Relaxed structures: InAu2Sb

In InAu2Sb, a fraction x of the Sb atoms was replaced by Bi. Every composition used one cell of 12 atoms with 3 of these sites, and the atoms and the lattice relaxed.

InAu2Sb (P1), relaxed in r2SCAN:
12
Lattice="3.8978 4.1416 -0.0471 -3.9072 1.4015 5.4308 3.9103 -2.7612 5.4794" pbc="T T T"
Au 1.946 3.306 2.089
In -0.003 1.279 2.596
In 3.902 1.272 2.596
Sb 1.948 3.453 4.905
Sb 1.955 -0.696 4.953
Au -0.001 1.397 5.401
Au 3.904 1.39 5.401
Au -1.954 0.559 7.568
Au 1.951 0.552 7.568
In 3.9 2.666 8.027
Sb 1.953 0.698 10.384
Au 3.902 2.784 10.833

InAu2Sb (P1), relaxed in PBEsol:
12
Lattice="3.8733 4.0818 0.0074 -3.8827 1.4523 5.3797 3.8926 -2.657 5.3801" pbc="T T T"
Au 1.935 3.343 2.069
In -0.002 1.338 2.598
In 3.881 1.329 2.6
Sb 1.947 -0.679 4.86
Sb 1.938 3.412 4.865
Au 0 1.396 5.396
Au 3.883 1.387 5.399
Au -0.009 5.487 5.401
Au -1.938 0.704 7.444
Au 1.945 0.695 7.446
In 3.881 2.773 7.983
Sb 1.947 0.764 10.242

InAu2Sb (P1), relaxed in HSE06:
12
Lattice="3.8558 4.1552 -0.0082 -3.8682 1.4602 5.4314 3.8852 -2.7351 5.4534" pbc="T T T"
Au 1.928 3.373 2.082
In -0.001 1.333 2.629
In 3.869 1.319 2.634
Sb 1.942 -0.694 4.914
Sb 1.928 3.474 4.902
Au 0 1.42 5.442
Au 3.87 1.407 5.446
Au -0.014 5.588 5.429
Au -1.926 0.665 7.527
Au 1.944 0.651 7.531
In 3.87 2.766 8.07
Sb 1.943 0.753 10.35

In3Au6BiSb2 (P1), relaxed in PBEsol:
12
Lattice="3.7658 4.208 -0.0058 -3.7805 1.4818 5.4465 3.7868 -2.7568 5.4551" pbc="T T T"
Au 3.727 4.158 0.068
Au 1.849 3.445 2.13
In -0.002 1.358 2.647
In 3.772 1.36 2.62
Sb 1.927 -0.732 4.888
Sb 1.857 3.552 4.927
Au 0.057 1.396 5.459
Au 3.757 1.488 5.453
Au -1.881 0.698 7.537
Au 1.914 0.655 7.476
In 3.764 2.835 8.09
Bi 1.88 0.732 10.344

In3Au6BiSb2 (P1), relaxed in HSE06:
12
Lattice="3.8009 4.2474 -0.0178 -3.8153 1.4796 5.485 3.8283 -2.8038 5.5121" pbc="T T T"
Au 3.758 4.203 0.046
Au 1.867 3.46 2.144
In 3.81 1.352 2.643
In -0.005 1.351 2.672
Sb 1.95 -0.766 4.929
Sb 1.869 3.605 4.964
Au 0.077 1.404 5.497
Au 3.783 1.483 5.48
Au 1.944 0.629 7.543
Au -1.899 0.675 7.604
In 3.809 2.831 8.145
Bi 1.907 0.705 10.432

In3Au6Bi2Sb (P1), relaxed in PBEsol:
12
Lattice="3.8041 4.208 0.0247 -3.8189 1.5209 5.4901 3.8231 -2.7155 5.4661" pbc="T T T"
Au 1.873 3.505 2.155
In 3.814 1.424 2.646
In 0.001 1.402 2.657
Bi 1.942 -0.759 4.905
Sb 1.921 3.56 4.945
Au 0.052 1.483 5.485
Au 3.736 1.488 5.557
Au 0.011 5.586 5.595
Au -1.85 0.77 7.526
Au 1.875 0.746 7.567
In 3.792 2.886 8.175
Bi 1.853 0.829 10.43

In3Au6Bi2Sb (P1), relaxed in HSE06:
12
Lattice="3.8023 4.2792 0.0053 -3.8189 1.5223 5.5354 3.8291 -2.7945 5.5364" pbc="T T T"
Au 1.864 3.54 2.162
In -0.001 1.396 2.69
In 3.819 1.428 2.664
Bi 1.95 -0.817 4.959
Sb 1.922 3.624 4.97
Au 0.068 1.505 5.527
Au 3.708 1.492 5.587
Au 0.024 5.674 5.62
Au -1.836 0.73 7.603
Au 1.881 0.694 7.647
In 3.793 2.879 8.246
Bi 1.852 0.815 10.536

InAu2Bi (P1), relaxed in r2SCAN (doubtful: the cell's symmetry or starting geometry may have kept it from a lower structure):
12
Lattice="4.1311 4.0527 0.2378 -4.1405 1.733 5.5338 4.1722 -2.3653 5.3241" pbc="T T T"
Au 2.081 -0.39 2.057
Au 2.064 3.677 2.285
In -0.002 1.611 2.694
In 4.146 1.596 2.703
Bi 2.089 -0.572 4.904
Bi 2.072 3.496 5.132
Au 0.012 1.429 5.57
Au 4.16 1.414 5.579
Au -0.005 5.497 5.798
Au 2.088 1.327 7.6
In 4.154 3.313 8.246
Bi 2.096 1.146 10.447

InAu2Bi (P1), relaxed in PBEsol:
12
Lattice="4.1457 3.9888 0.2297 -4.1526 1.6966 5.4554 4.1778 -2.3247 5.2467" pbc="T T T"
Au 2.07 3.606 2.22
In -0.005 1.577 2.654
In 4.154 1.566 2.661
Bi 2.094 -0.558 4.832
Bi 2.081 3.442 5.055
Au 0.012 1.412 5.517
Au 4.17 1.401 5.524
Au -0.001 5.412 5.74
Au -2.07 1.303 7.453
Au 2.089 1.292 7.46
In 4.16 3.252 8.124
Bi 2.1 1.128 10.295

InAu2Bi (P1), relaxed in HSE06 (doubtful: it relaxed to a cell whose proportions differ from the given one's by over 8%):
12
Lattice="4.3311 3.8755 0.2381 -4.3661 1.6849 5.5047 4.3683 -2.2516 5.2578" pbc="T T T"
Au 2.153 3.535 2.221
In -0.013 1.55 2.685
In 4.342 1.529 2.682
Bi 2.183 -0.533 4.847
Bi 2.159 3.363 5.088
Au -0.006 1.383 5.576
Au 4.349 1.362 5.573
Au -0.03 5.279 5.817
Au -2.189 1.324 7.485
Au 2.166 1.303 7.482
In 4.331 3.194 8.184
Bi 2.172 1.131 10.349
